Relaxed structures from a DFT study of As on Sb's site in Sb2Se3 (Pnma)

They can include metastable forms and reference structures, such as a clean host or a free molecule. Learned potentials proposed many of the starting structures, and made any amorphous part.

A periodic cell (AsSb47Se72, charge -2), relaxed in r2SCAN+rVV10:
120
Lattice="0 11.9659 11.609 0 11.9659 -11.609 -12.0115 0 11.609" pbc="T T T"
Se -0.653 10.969 -7.298
Se -0.657 14.954 -7.292
Sb -1.748 8.952 -5.388
Sb -1.752 12.954 -5.336
Sb -6.34 10.914 -3.735
Se -2.528 6.967 -3.567
Se -2.508 10.951 -3.538
Se -2.505 14.942 -3.526
Se -8.53 10.95 -2.202
Sb -0.363 2.99 -1.99
Sb -0.359 6.948 -1.977
Sb -0.324 10.944 -1.99
Sb -0.31 18.942 -1.996
Sb -0.326 14.941 -1.947
Se -5.362 8.938 -1.489
Se -5.373 12.936 -1.492
Se -5.364 16.931 -1.468
Se -1.57 4.978 -0.635
Se -1.519 8.968 -0.624
Se -1.512 12.939 -0.62
Se -1.522 16.944 -0.632
Se -1.527 20.925 -0.647
Sb -7.691 8.993 -0.362
Sb -7.739 12.964 -0.411
Sb -4.276 14.925 0.421
Sb -4.331 18.905 0.356
Sb -4.237 10.906 0.489
Sb -4.185 6.917 0.63
Se -10.494 10.96 0.638
Se -6.65 10.961 1.484
Se -6.64 14.948 1.501
Se -6.614 6.998 1.574
Sb -11.68 12.966 1.96
Se -3.492 16.938 2.21
Se -3.399 4.991 2.325
Se -3.443 8.997 2.317
Se -3.473 12.94 2.25
Se -3.472 20.9 2.267
Se -9.528 8.98 3.53
Se -9.501 12.959 3.536
Se -9.506 16.957 3.546
Sb -5.683 16.979 3.716
Sb -5.573 4.952 3.794
Sb -5.635 12.98 3.835
Sb -5.664 20.971 3.82
Sb -5.649 8.989 3.996
Se -0.642 6.959 4.329
Se -0.64 10.957 4.313
Se -0.637 14.947 4.298
Se -0.679 18.945 4.283
Se -4.47 14.987 5.139
Se -4.513 18.953 5.14
Se -4.447 2.917 5.195
Se -4.448 11.056 5.228
Se -4.457 22.861 5.249
Sb -10.26 7.025 5.346
Sb -10.268 14.949 5.338
Se -4.357 7.221 5.38
Sb -10.286 10.975 5.371
Sb -10.269 18.96 5.387
Sb -1.732 4.962 6.25
Se -7.659 8.661 6.21
Sb -1.733 16.942 6.229
Sb -1.752 8.912 6.261
Sb -1.748 12.939 6.256
Se -7.566 4.865 6.397
Se -7.562 13.025 6.426
Se -7.595 16.958 6.411
Se -7.551 0.933 6.472
Se -7.546 20.904 6.478
Se -11.373 4.985 7.297
Se -11.374 8.976 7.283
Se -11.36 12.952 7.295
Se -11.36 16.936 7.301
Sb -6.367 6.925 7.638
Sb -6.3 14.974 7.713
Sb -6.379 2.932 7.772
Sb -6.473 10.958 7.815
Sb -6.382 18.897 7.774
Se -2.528 14.958 8.043
Se -2.493 6.96 8.085
Se -2.516 10.952 8.055
Se -8.561 6.954 9.313
Se -8.617 10.944 9.289
Se -8.536 2.984 9.367
Se -8.538 18.927 9.383
Se -5.197 12.699 9.506
Se -8.342 14.886 9.472
Sb -0.349 10.972 9.622
Se -5.381 8.949 10.052
Se -5.365 16.919 10.218
Sb -7.802 9.094 11.008
Se -1.539 12.968 10.985
As -6.972 13.24 11.026
Sb -7.787 5.041 11.118
Sb -7.783 17.01 11.143
Sb -4.774 14.748 12.026
Sb -4.189 10.869 12.148
Se -10.49 2.996 12.235
Se -10.487 6.974 12.234
Se -10.434 10.952 12.241
Se -10.459 14.946 12.234
Se -10.485 18.944 12.261
Se -6.617 11.062 12.99
Se -6.651 6.981 13.109
Sb -11.679 4.996 13.592
Sb -11.655 8.996 13.583
Sb -11.628 12.948 13.591
Sb -11.662 16.93 13.597
Sb -11.707 20.928 13.605
Se -6.759 15.164 13.661
Se -3.509 12.9 13.877
Se -9.486 8.966 15.173
Se -9.474 12.947 15.181
Se -9.492 16.951 15.163
Sb -5.65 12.915 15.46
Sb -10.278 10.965 16.982
Sb -10.264 14.971 16.966
Se -11.342 8.962 18.939
Se -11.373 12.952 18.919

A periodic cell (AsSb23Se36, charge -2), relaxed in r2SCAN+rVV10:
60
Lattice="0 0 -11.609 0 -11.9659 0 -12.0115 0 0" pbc="T T T"
Sb -4.388 -8.996 -11.113
Sb -4.406 -4.948 -11.149
Sb -4.175 -0.979 -11.112
Se -10.472 -5.051 -10.963
Se -10.464 -9.028 -10.947
Se -10.509 -1.064 -10.939
Se -6.666 -4.947 -9.963
Se -6.641 -8.949 -9.891
Se -6.444 -0.898 -9.765
Sb -11.709 -7.039 -9.681
Sb -11.682 -11.007 -9.595
Sb -11.702 -3.068 -9.614
Se -3.419 -6.966 -9.435
Se -3.38 -3.014 -9.361
Se -3.325 -10.913 -9.34
Se -9.52 -11.005 -8.036
Se -9.552 -7.008 -8.05
Se -9.54 -3.03 -8.042
Sb -5.606 -7.003 -7.887
Sb -5.52 -10.892 -7.765
Sb -5.53 -3.069 -7.727
Se -0.659 -8.998 -7.268
Se -0.671 -5.006 -7.255
Se -0.664 -1.022 -7.285
Se -4.348 -8.875 -6.391
Se -4.367 -4.989 -6.403
Se -4.429 -0.969 -6.356
Sb -10.273 -9 -6.235
Sb -10.279 -5.025 -6.235
Sb -10.3 -1.04 -6.203
Sb -1.792 -10.99 -5.368
Sb -1.781 -7.023 -5.35
Sb -1.8 -3.036 -5.379
Se -7.568 -10.962 -5.269
Se -7.5 -7.092 -5.28
Se -7.49 -3.147 -5.334
Se -11.398 -10.99 -4.325
Se -11.391 -7.011 -4.298
Se -11.413 -3.012 -4.325
Sb -6.514 -1.056 -3.9
Sb -6.453 -5.096 -3.815
Sb -6.527 -9.031 -3.729
Se -2.498 -9 -3.525
Se -2.511 -5 -3.53
Se -2.514 -1.005 -3.537
Se -8.881 -1.116 -2.727
Se -8.649 -5.103 -2.364
Se -8.645 -9.033 -2.214
Sb -0.303 -8.961 -1.995
Sb -0.318 -4.97 -1.997
Sb -0.331 -0.977 -2.01
Se -5.439 -7.005 -1.495
Se -5.49 -2.901 -1.502
Se -5.591 -11.153 -1.315
Se -1.518 -6.966 -0.655
Sb -7.934 -2.477 -0.662
Se -1.514 -10.953 -0.636
Sb -7.901 -7.028 -0.631
Se -1.517 -2.966 -0.642
As -7.601 -11.813 -0.132

A periodic cell (AsSb23Se36, charge +2), relaxed in HSE06:
60
Lattice="0 0 -11.609 0 -11.9659 0 -12.0115 0 0" pbc="T T T"
Sb -4.259 -4.987 -11.175
Sb -4.127 -8.947 -11.065
Sb -4.223 -0.954 -11.112
Se -10.429 -9.015 -10.969
Se -10.458 -5.054 -10.999
Se -10.391 -1.042 -11.026
Se -6.656 -9.123 -10.291
Se -6.655 -4.941 -10.142
Se -6.592 -0.976 -10.101
Sb -11.564 -11.031 -9.666
Sb -11.547 -3.012 -9.689
Sb -11.619 -7.031 -9.639
Se -3.485 -10.957 -9.307
Se -3.67 -7.002 -9.308
Se -3.511 -3.015 -9.344
Sb -5.764 -2.899 -8.074
Se -9.503 -11.003 -7.993
Se -9.536 -6.993 -7.995
Se -9.495 -3.009 -7.999
Sb -5.666 -10.932 -7.738
Sb -5.799 -6.957 -7.555
Se -0.649 -8.99 -7.29
Se -0.672 -4.981 -7.298
Se -0.668 -1.012 -7.287
Se -4.538 -0.975 -6.487
Se -4.474 -8.926 -6.397
Se -4.756 -4.903 -6.398
Sb -10.323 -8.992 -6.231
Sb -10.349 -5.013 -6.243
Sb -10.334 -1.008 -6.247
Sb -1.732 -10.957 -5.385
Sb -1.757 -6.989 -5.393
Sb -1.778 -2.992 -5.421
Se -7.467 -10.979 -5.125
Se -7.515 -7.066 -5.023
Se -7.679 -2.906 -4.738
Se -11.411 -10.988 -4.312
Se -11.425 -6.99 -4.329
Se -11.478 -3.013 -4.313
Sb -6.083 -0.902 -3.927
Sb -6.252 -9.025 -3.82
Se -2.511 -8.974 -3.585
Se -2.577 -4.999 -3.612
Se -2.55 -0.986 -3.605
Sb -6.264 -5.142 -3.539
Se -8.512 -1.677 -2.875
Se -8.521 -5.098 -2.171
Se -8.369 -9.1 -2.126
Sb -0.413 -8.959 -1.999
Sb -0.474 -4.976 -2.033
Sb -0.448 -0.992 -2.006
Se -5.32 -10.999 -1.481
Se -5.376 -6.993 -1.451
Se -5.327 -3.038 -1.496
Se -1.529 -10.942 -0.611
Se -1.556 -6.979 -0.61
Se -1.551 -2.979 -0.616
Sb -7.684 -3.115 -0.468
As -7.419 -10.709 -0.414
Sb -7.767 -7.046 -0.417

A periodic cell (AsSb23Se36), relaxed in HSE06:
60
Lattice="0 0 -11.609 0 -11.9659 0 -12.0115 0 0" pbc="T T T"
Sb -4.266 -8.949 -11.15
Sb -4.292 -4.973 -11.202
Sb -4.263 -0.986 -11.156
Se -10.474 -9.005 -10.964
Se -10.494 -5.019 -10.963
Se -10.482 -1.033 -10.964
Se -6.631 -9.017 -10.154
Se -6.635 -0.95 -10.178
Se -6.638 -4.981 -10.128
Sb -11.626 -10.997 -9.611
Sb -11.64 -7.019 -9.626
Sb -11.646 -3.014 -9.625
Se -3.47 -10.962 -9.378
Se -3.494 -6.964 -9.384
Se -3.501 -2.983 -9.389
Se -9.515 -10.979 -8.024
Se -9.533 -6.988 -8.023
Se -9.537 -3.004 -8.025
Sb -5.605 -10.939 -7.809
Sb -5.627 -6.958 -7.823
Sb -5.626 -2.958 -7.82
Se -0.639 -8.971 -7.277
Se -0.648 -4.979 -7.266
Se -0.64 -0.988 -7.277
Se -4.478 -8.939 -6.453
Se -4.516 -4.953 -6.458
Se -4.484 -0.971 -6.444
Sb -10.293 -8.989 -6.246
Sb -10.301 -5 -6.239
Sb -10.294 -1.013 -6.246
Sb -1.727 -10.944 -5.369
Sb -1.738 -6.956 -5.372
Sb -1.739 -2.968 -5.367
Se -7.517 -11.001 -5.186
Se -7.581 -7.037 -5.12
Se -7.584 -2.999 -5.119
Se -11.385 -10.967 -4.33
Se -11.393 -6.977 -4.335
Se -11.392 -2.99 -4.333
Sb -6.374 -9.01 -3.835
Sb -6.371 -1.025 -3.842
Sb -6.465 -5.017 -3.749
Se -2.495 -8.959 -3.581
Se -2.505 -4.968 -3.586
Se -2.494 -0.973 -3.579
Se -8.442 -9.11 -2.16
Se -8.55 -5 -2.168
Se -8.447 -0.882 -2.161
Sb -0.379 -8.938 -1.998
Sb -0.383 -4.95 -2.009
Sb -0.377 -0.958 -1.996
Se -5.352 -10.97 -1.508
Se -5.381 -6.983 -1.473
Se -5.382 -2.997 -1.478
Se -1.532 -6.941 -0.651
Se -1.533 -2.954 -0.652
As -7.562 -11.007 -0.633
Se -1.526 -10.928 -0.647
Sb -7.717 -7.065 -0.383
Sb -7.714 -2.963 -0.379

A periodic cell (AsSb23Se36, charge -2), relaxed in HSE06:
60
Lattice="0 0 -11.609 0 -11.9659 0 -12.0115 0 0" pbc="T T T"
Sb -4.812 -9.175 -11.18
Sb -4.244 -5.065 -11.029
Sb -4.158 -1.127 -11.033
Se -10.488 -8.982 -10.933
Se -10.496 -5.001 -10.908
Se -10.485 -1.035 -10.906
Se -6.574 -0.884 -10.245
Se -6.588 -4.935 -10.01
Sb -11.645 -10.983 -9.608
Se -6.765 -8.716 -9.567
Sb -11.656 -6.999 -9.593
Sb -11.696 -2.999 -9.591
Se -3.526 -11.023 -9.363
Se -3.402 -6.938 -9.314
Se -3.429 -2.983 -9.27
Se -9.535 -10.958 -7.999
Se -9.535 -6.961 -8.009
Se -9.573 -2.982 -8.009
Sb -5.573 -6.948 -7.895
Sb -5.587 -10.961 -7.716
Sb -5.592 -2.927 -7.597
Se -0.635 -0.967 -7.252
Se -0.638 -8.947 -7.244
Se -0.665 -4.964 -7.236
Se -4.448 -8.968 -6.44
Se -4.431 -0.923 -6.308
Sb -10.27 -8.953 -6.243
Sb -10.27 -4.918 -6.195
Se -4.375 -4.725 -6.233
Sb -10.305 -0.982 -6.196
Sb -1.704 -6.945 -5.357
Sb -1.745 -3.015 -5.364
Sb -1.734 -10.943 -5.312
Se -7.654 -3.286 -5.344
Se -7.598 -7.085 -5.19
Se -7.55 -10.968 -5.106
Se -11.368 -10.953 -4.301
Se -11.377 -6.966 -4.294
Se -11.36 -2.971 -4.31
Sb -6.353 -8.997 -3.869
Sb -6.44 -5.052 -3.937
Sb -6.462 -1.044 -3.673
Se -2.462 -8.943 -3.542
Se -2.443 -4.953 -3.538
Se -2.461 -0.973 -3.539
Se -8.554 -4.999 -2.229
Se -8.596 -1.02 -2.215
Se -8.302 -9.022 -2.059
Se -5.174 -11.259 -2.049
Sb -0.308 -4.941 -1.981
Sb -0.334 -0.936 -1.972
Sb -0.349 -8.915 -1.946
Se -5.387 -3.028 -1.511
Se -5.388 -6.991 -1.338
Se -1.492 -10.913 -0.61
Se -1.508 -6.906 -0.635
Se -1.485 -2.937 -0.643
As -6.929 -10.708 -0.53
Sb -7.797 -6.855 -0.463
Sb -7.728 -2.83 -0.491

A periodic cell (AsSb23Se36, charge +2), relaxed in DD-RSH-CAM:
60
Lattice="0 0 -11.609 0 -11.9659 0 -12.0115 0 0" pbc="T T T"
Sb -4.255 -4.99 -11.175
Sb -4.123 -8.947 -11.066
Sb -4.217 -0.954 -11.113
Se -10.43 -9.016 -10.976
Se -10.459 -5.058 -11.007
Se -10.39 -1.044 -11.036
Se -6.661 -9.126 -10.285
Se -6.659 -4.942 -10.135
Se -6.598 -0.974 -10.096
Sb -11.575 -11.032 -9.67
Sb -11.555 -3.014 -9.695
Sb -11.632 -7.032 -9.641
Se -3.478 -10.959 -9.3
Se -3.661 -7.001 -9.3
Se -3.508 -3.016 -9.338
Sb -5.771 -2.901 -8.078
Se -9.498 -11.003 -7.999
Se -9.531 -6.994 -8.001
Se -9.488 -3.009 -8.004
Sb -5.676 -10.933 -7.734
Sb -5.808 -6.952 -7.547
Se -0.652 -8.99 -7.294
Se -0.676 -4.98 -7.303
Se -0.671 -1.011 -7.293
Se -4.53 -0.976 -6.484
Se -4.472 -8.923 -6.389
Se -4.757 -4.894 -6.388
Sb -10.317 -8.992 -6.232
Sb -10.343 -5.013 -6.244
Sb -10.328 -1.007 -6.247
Sb -1.737 -10.957 -5.385
Sb -1.763 -6.99 -5.394
Sb -1.785 -2.992 -5.422
Se -7.467 -10.983 -5.133
Se -7.523 -7.062 -5.03
Se -7.685 -2.905 -4.74
Se -11.407 -10.989 -4.307
Se -11.422 -6.99 -4.324
Se -11.476 -3.013 -4.309
Sb -6.071 -0.907 -3.932
Sb -6.246 -9.024 -3.824
Se -2.513 -8.974 -3.578
Se -2.581 -4.998 -3.607
Se -2.553 -0.985 -3.599
Sb -6.261 -5.134 -3.543
Se -8.518 -1.678 -2.877
Se -8.528 -5.1 -2.175
Se -8.376 -9.105 -2.128
Sb -0.4 -8.959 -1.997
Sb -0.463 -4.976 -2.031
Sb -0.436 -0.991 -2.002
Se -5.317 -10.996 -1.486
Se -5.371 -6.997 -1.455
Se -5.323 -3.037 -1.502
Se -1.529 -10.94 -0.604
Se -1.556 -6.978 -0.603
Se -1.552 -2.977 -0.608
Sb -7.692 -3.108 -0.473
As -7.421 -10.716 -0.415
Sb -7.771 -7.048 -0.414

A periodic cell (AsSb23Se36), relaxed in DD-RSH-CAM:
60
Lattice="0 0 -11.609 0 -11.9659 0 -12.0115 0 0" pbc="T T T"
Sb -4.26 -8.951 -11.153
Sb -4.285 -4.974 -11.203
Sb -4.257 -0.986 -11.16
Se -10.47 -9.007 -10.973
Se -10.49 -5.02 -10.972
Se -10.479 -1.035 -10.972
Se -6.635 -0.948 -10.168
Se -6.631 -9.019 -10.145
Se -6.638 -4.981 -10.118
Sb -11.636 -10.998 -9.622
Sb -11.65 -7.02 -9.638
Sb -11.657 -3.015 -9.636
Se -3.467 -10.962 -9.369
Se -3.491 -6.966 -9.376
Se -3.498 -2.982 -9.381
Se -9.518 -10.979 -8.031
Se -9.537 -6.987 -8.029
Se -9.541 -3.005 -8.031
Sb -5.613 -10.938 -7.8
Sb -5.636 -6.958 -7.815
Sb -5.634 -2.958 -7.811
Se -0.638 -8.971 -7.288
Se -0.647 -4.979 -7.277
Se -0.639 -0.988 -7.288
Se -4.475 -8.937 -6.444
Se -4.513 -4.953 -6.448
Se -4.481 -0.97 -6.435
Sb -10.288 -8.988 -6.241
Sb -10.295 -5 -6.234
Sb -10.288 -1.013 -6.241
Sb -1.732 -10.945 -5.374
Sb -1.744 -6.956 -5.377
Sb -1.744 -2.968 -5.372
Se -7.52 -11.002 -5.194
Se -7.583 -7.038 -5.132
Se -7.586 -3 -5.13
Se -11.386 -10.967 -4.319
Se -11.395 -6.977 -4.324
Se -11.393 -2.99 -4.321
Sb -6.364 -1.027 -3.85
Sb -6.366 -9.009 -3.844
Sb -6.458 -5.017 -3.758
Se -2.491 -8.959 -3.574
Se -2.502 -4.967 -3.579
Se -2.49 -0.973 -3.573
Se -8.445 -9.112 -2.166
Se -8.553 -4.999 -2.176
Se -8.45 -0.879 -2.166
Sb -0.368 -8.937 -1.988
Sb -0.373 -4.949 -1.999
Sb -0.366 -0.958 -1.985
Se -5.354 -10.969 -1.517
Se -5.382 -6.982 -1.483
Se -5.383 -2.997 -1.487
As -7.565 -11.006 -0.629
Se -1.528 -10.926 -0.639
Se -1.535 -6.94 -0.642
Se -1.536 -2.952 -0.644
Sb -7.724 -7.064 -0.382
Sb -7.722 -2.962 -0.378

A periodic cell (AsSb23Se36, charge -2), relaxed in DD-RSH-CAM:
60
Lattice="0 0 -11.609 0 -11.9659 0 -12.0115 0 0" pbc="T T T"
Sb -4.799 -9.174 -11.178
Sb -4.238 -5.063 -11.035
Sb -4.151 -1.122 -11.036
Se -10.486 -8.982 -10.942
Se -10.495 -5.004 -10.916
Se -10.484 -1.038 -10.915
Se -6.574 -0.882 -10.236
Se -6.591 -4.934 -10.006
Sb -11.656 -10.984 -9.615
Se -6.771 -8.724 -9.566
Sb -11.668 -6.999 -9.598
Sb -11.709 -3 -9.596
Se -3.519 -11.019 -9.354
Se -3.402 -6.945 -9.313
Se -3.423 -2.984 -9.265
Se -9.531 -10.96 -8.006
Se -9.53 -6.961 -8.016
Se -9.571 -2.98 -8.016
Sb -5.58 -6.942 -7.889
Sb -5.597 -10.956 -7.712
Sb -5.604 -2.928 -7.599
Se -0.64 -0.965 -7.259
Se -0.641 -8.947 -7.25
Se -0.668 -4.963 -7.242
Se -4.446 -8.964 -6.431
Se -4.435 -0.924 -6.302
Sb -10.264 -8.953 -6.242
Sb -10.263 -4.921 -6.197
Se -4.378 -4.729 -6.227
Sb -10.301 -0.982 -6.198
Sb -1.708 -6.945 -5.354
Se -7.654 -3.282 -5.352
Sb -1.752 -3.012 -5.363
Sb -1.74 -10.942 -5.312
Se -7.594 -7.083 -5.196
Se -7.551 -10.973 -5.116
Se -11.364 -10.952 -4.295
Se -11.372 -6.967 -4.286
Se -11.357 -2.97 -4.303
Sb -6.343 -9.001 -3.873
Sb -6.428 -5.05 -3.938
Sb -6.458 -1.052 -3.681
Se -2.465 -8.942 -3.534
Se -2.446 -4.955 -3.531
Se -2.465 -0.973 -3.532
Se -8.56 -4.997 -2.233
Se -8.597 -1.013 -2.216
Se -8.308 -9.029 -2.064
Se -5.17 -11.254 -2.049
Sb -0.296 -4.939 -1.977
Sb -0.322 -0.934 -1.968
Sb -0.338 -8.913 -1.939
Se -5.385 -3.027 -1.515
Se -5.387 -6.992 -1.347
Se -1.494 -10.912 -0.602
Se -1.509 -6.903 -0.626
Se -1.486 -2.935 -0.635
As -6.933 -10.714 -0.529
Sb -7.802 -6.862 -0.459
Sb -7.736 -2.833 -0.487
